Relaxed structures from a DFT study of B on In's site in In2O3 (Ia-3)

They can include metastable forms and reference structures, such as a clean host or a free molecule. Learned potentials proposed many of the starting structures, and made any amorphous part.

A periodic cell (BIn31O48), relaxed in DD-RSH-CAM:
80
Lattice="0 0 -10.1568 0 10.1568 0 10.1568 0 0" pbc="T T T"
In 0.015 0.035 -10.143
In 5.078 0.014 -10.138
In 2.628 7.955 -10.106
O 3.877 1.527 -9.399
O 6.504 3.717 -9.211
O 1.412 6.481 -9.173
O 8.828 8.802 -9.166
O 4.275 8.568 -9.016
O 9.243 1.402 -8.804
O 0.99 3.684 -8.822
O 8.828 6.038 -8.753
O 6.121 6.457 -8.842
O 6.515 0.947 -8.742
O 3.738 4.197 -8.746
O 1.455 9.192 -8.277
In 5.062 2.516 -7.988
In 10.127 7.564 -7.918
In 2.202 5.087 -7.638
In 7.276 5.064 -7.648
In 7.978 10.138 -7.609
In 5.062 7.62 -7.397
In 0.003 2.545 -7.308
B 2.027 9.662 -7.093
O 1.431 0.63 -6.506
O 6.08 3.714 -6.461
O 8.828 4.097 -6.509
O 3.714 6.165 -6.508
O 6.301 9.177 -6.512
O 0.934 6.4 -6.416
O 9.11 8.714 -6.387
O 2.99 8.956 -6.387
O 4.241 1.596 -6.302
O 8.808 1.342 -6.059
O 1.417 3.597 -6.087
O 6.467 6.455 -6.087
In 5.136 0.147 -5.13
In 2.617 2.15 -5.108
In 7.622 2.916 -5.11
In 10.15 5.034 -5.061
In 5.076 5.109 -5.11
In 2.46 7.285 -5.103
In 7.56 7.937 -5.053
In 10.111 10.134 -4.998
O 6.562 1.385 -4.116
O 3.669 3.771 -4.129
O 8.732 6.417 -4.095
O 1.383 8.784 -3.999
O 1.001 1.403 -3.76
O 4.081 6.569 -3.795
O 6.007 8.801 -3.784
O 3.763 0.974 -3.655
O 9.191 3.647 -3.734
O 6.432 4.133 -3.692
O 1.33 6.033 -3.672
O 8.789 9.159 -3.621
In 5.105 2.571 -2.892
In 0.003 7.605 -2.834
In 2.906 5.101 -2.568
In 2.226 0.012 -2.506
In 7.27 0.019 -2.53
In 7.961 5.076 -2.544
In 0.024 2.543 -2.196
In 5.074 7.652 -2.215
O 3.747 9.191 -1.452
O 8.84 0.98 -1.413
O 6.095 1.427 -1.384
O 4.14 3.718 -1.399
O 1.373 4.11 -1.424
O 6.438 6.076 -1.449
O 9.201 6.495 -1.339
O 1.009 8.749 -1.19
O 1.423 1.351 -0.972
O 8.761 3.737 -0.983
O 3.674 6.426 -1.022
O 6.538 8.818 -1.006
In 7.618 2.193 -0.016
In 2.596 2.911 -0.028
In 0.025 5.082 -0.011
In 5.102 5.086 -0.029
In 7.632 7.285 -0.02

A periodic cell (BIn31O48, charge +1, net moment 1 μB), relaxed in DD-RSH-CAM:
80
Lattice="0 0 -10.1568 0 10.1568 0 10.1568 0 0" pbc="T T T"
O 3.853 1.505 -9.378
O 6.498 3.745 -9.2
O 1.382 6.471 -9.18
O 8.842 8.814 -9.175
O 4.261 8.554 -8.946
O 6.505 0.96 -8.758
O 9.235 1.412 -8.815
O 0.978 3.688 -8.829
O 8.787 6.05 -8.753
O 6.051 6.532 -8.823
O 3.731 4.185 -8.738
O 1.545 9.164 -8.357
In 5.054 2.52 -7.973
In 10.115 7.556 -7.922
In 2.193 5.068 -7.63
In 7.268 5.066 -7.639
In 7.975 10.144 -7.622
In 10.151 2.555 -7.317
In 5.092 7.569 -7.239
B 2.087 9.624 -7.147
O 1.464 0.555 -6.534
O 6.08 3.709 -6.453
O 8.826 4.101 -6.511
O 3.717 6.128 -6.474
O 3.077 8.906 -6.474
O 6.307 9.168 -6.5
O 0.942 6.398 -6.424
O 9.116 8.71 -6.405
O 4.241 1.582 -6.296
O 8.823 1.336 -6.074
O 1.417 3.582 -6.092
O 6.489 6.431 -6.045
In 5.152 0.153 -5.116
In 2.619 2.14 -5.111
In 7.635 2.911 -5.11
In 10.154 5.028 -5.064
In 5.076 5.077 -5.081
In 2.465 7.267 -5.095
In 7.586 7.945 -5.04
In 10.136 10.123 -5.029
O 6.572 1.387 -4.117
O 3.664 3.758 -4.115
O 8.739 6.417 -4.093
O 1.41 8.778 -4.026
O 1.011 1.398 -3.782
O 4.085 6.561 -3.771
O 6.021 8.802 -3.765
O 9.189 3.651 -3.737
O 6.435 4.134 -3.679
O 1.332 6.03 -3.674
O 3.777 0.961 -3.638
O 8.804 9.164 -3.636
In 5.102 2.589 -2.898
In 10.154 7.6 -2.856
In 2.897 5.096 -2.558
In 2.221 0.019 -2.521
In 7.292 0.032 -2.545
In 7.957 5.087 -2.537
In 0.028 2.549 -2.215
In 5.07 7.657 -2.211
O 8.837 0.995 -1.424
O 6.114 1.471 -1.401
O 4.134 3.728 -1.385
O 1.365 4.112 -1.425
O 6.429 6.099 -1.427
O 3.722 9.193 -1.382
O 9.191 6.507 -1.339
O 0.973 8.76 -1.241
O 1.422 1.354 -0.986
O 8.757 3.747 -0.987
O 3.662 6.452 -0.99
O 6.498 8.853 -0.977
In 5.1 0.125 -0.075
In 0.002 0.055 -0.01
In 7.633 2.225 -0.008
In 2.584 2.91 -0.025
In 0.002 5.08 -0.015
In 5.09 5.094 -0.013
In 7.626 7.304 -0.013
In 2.511 7.936 -0.021

A periodic cell (BIn31O48, charge +3, net moment 1 μB), relaxed in HSE06:
80
Lattice="0 0 -10.1568 0 10.1568 0 10.1568 0 0" pbc="T T T"
O 3.719 1.385 -9.375
O 6.433 3.729 -9.177
O 8.899 8.81 -9.16
O 1.353 6.615 -9.123
O 9.189 1.429 -8.854
O 6.421 0.936 -8.759
O 0.922 3.771 -8.843
O 8.693 6.013 -8.759
O 5.921 6.604 -8.836
O 3.807 8.856 -8.753
O 3.687 4.073 -8.725
O 2.841 9.803 -8.265
In 5.026 2.464 -7.96
In 9.978 7.44 -7.861
In 7.982 0.002 -7.615
In 2.189 5.085 -7.608
In 7.155 5.057 -7.621
In 10.061 2.64 -7.355
In 5.047 7.647 -7.222
B 2.985 0.019 -6.787
O 3.98 1.155 -6.539
O 8.736 4.126 -6.517
O 3.689 6.138 -6.498
O 6.405 9.17 -6.508
O 1.699 0.532 -6.395
O 5.954 3.574 -6.422
O 0.933 6.417 -6.399
O 9.17 8.709 -6.412
O 8.873 1.337 -6.093
O 1.372 3.599 -6.116
O 6.457 6.403 -6.063
O 3.539 8.984 -6.088
In 2.515 2.156 -5.063
In 7.615 2.868 -5.104
In 10.129 5.027 -5.055
In 5.046 5.069 -5.09
In 2.489 7.279 -5.061
In 7.609 7.922 -5.064
In 0.048 10.097 -5.069
In 5.131 10.155 -5.045
O 6.524 1.336 -4.153
O 3.624 3.719 -4.164
O 8.714 6.398 -4.102
O 1.437 8.773 -4.002
O 9.152 3.637 -3.761
O 4.08 6.506 -3.764
O 3.761 0.968 -3.668
O 0.972 1.399 -3.743
O 6.394 4.103 -3.687
O 1.313 6.022 -3.667
O 6.054 8.718 -3.739
O 8.827 9.165 -3.662
In 5.075 2.56 -2.907
In 10.136 7.597 -2.872
In 7.283 0.002 -2.585
In 2.861 5.045 -2.592
In 7.918 5.075 -2.558
In 2.22 0.027 -2.52
In 10.136 2.567 -2.237
In 5.097 7.573 -2.23
O 8.768 1.024 -1.48
O 6.053 1.435 -1.391
O 4.07 3.646 -1.368
O 1.3 4.137 -1.441
O 6.403 6.044 -1.409
O 3.752 9.14 -1.41
O 9.163 6.536 -1.337
O 0.965 8.775 -1.237
O 1.383 1.354 -0.966
O 8.701 3.758 -0.995
O 3.643 6.364 -1.01
O 6.519 8.824 -0.965
In 2.524 7.857 -0.161
In 5.124 0.022 -0.093
In 10.04 0.069 -0.125
In 7.575 2.241 -0.033
In 2.465 2.945 -0.037
In 5.048 5.053 -0.011
In 10.101 5.115 -0.044
In 7.592 7.283 -0.006

A periodic cell (BIn31O48, charge +3, net moment 1 μB), relaxed in DD-RSH-CAM:
80
Lattice="0 0 -10.1568 0 10.1568 0 10.1568 0 0" pbc="T T T"
O 3.797 1.456 -9.503
O 6.414 3.726 -9.175
O 8.896 8.819 -9.156
O 1.347 6.633 -9.125
O 9.169 1.442 -8.861
O 6.42 0.938 -8.759
O 0.899 3.804 -8.849
O 8.687 6.021 -8.763
O 5.927 6.58 -8.823
O 3.66 4.056 -8.728
O 3.86 8.853 -8.749
O 2.911 9.799 -8.245
In 5.044 2.467 -7.948
In 9.974 7.437 -7.863
In 7.989 0.001 -7.612
In 2.179 5.083 -7.601
In 7.138 5.07 -7.621
In 10.008 2.684 -7.375
In 5.042 7.649 -7.217
B 3.04 10.147 -6.774
O 4.009 1.131 -6.541
O 8.708 4.134 -6.508
O 3.672 6.137 -6.488
O 6.428 9.161 -6.498
O 5.954 3.589 -6.424
O 0.92 6.398 -6.405
O 9.179 8.706 -6.415
O 1.77 0.485 -6.332
O 8.887 1.34 -6.104
O 1.347 3.579 -6.128
O 6.44 6.404 -6.056
O 3.59 8.971 -6.068
In 2.505 2.135 -5.069
In 7.609 2.868 -5.093
In 10.124 5.029 -5.053
In 5.038 5.062 -5.083
In 2.488 7.275 -5.06
In 7.611 7.923 -5.067
In 0.066 10.088 -5.075
In 5.141 10.15 -5.037
O 3.618 3.706 -4.164
O 6.522 1.336 -4.147
O 8.713 6.399 -4.099
O 1.434 8.759 -3.995
O 9.145 3.643 -3.762
O 4.077 6.493 -3.757
O 3.755 0.967 -3.664
O 0.969 1.386 -3.732
O 6.388 4.09 -3.685
O 1.315 6.025 -3.68
O 6.061 8.72 -3.729
O 8.829 9.162 -3.671
In 5.06 2.548 -2.898
In 10.134 7.6 -2.878
In 7.286 0.001 -2.592
In 2.859 5.053 -2.599
In 7.908 5.075 -2.563
In 2.22 0.027 -2.51
In 10.124 2.566 -2.244
In 5.093 7.568 -2.23
O 8.758 1.026 -1.482
O 1.283 4.16 -1.454
O 6.046 1.414 -1.387
O 4.052 3.66 -1.37
O 6.399 6.042 -1.406
O 3.757 9.133 -1.4
O 9.156 6.536 -1.347
O 0.979 8.802 -1.227
O 1.365 1.387 -0.959
O 8.692 3.757 -1.004
O 3.641 6.372 -1.005
O 6.533 8.802 -0.974
In 10.025 0.081 -0.131
In 2.426 3 -0.058
In 10.084 5.127 -0.056
In 2.536 7.873 -0.137
In 5.157 10.122 -0.078
In 7.557 2.243 -0.043
In 5.036 5.056 -0.01
In 7.59 7.271 -0.009
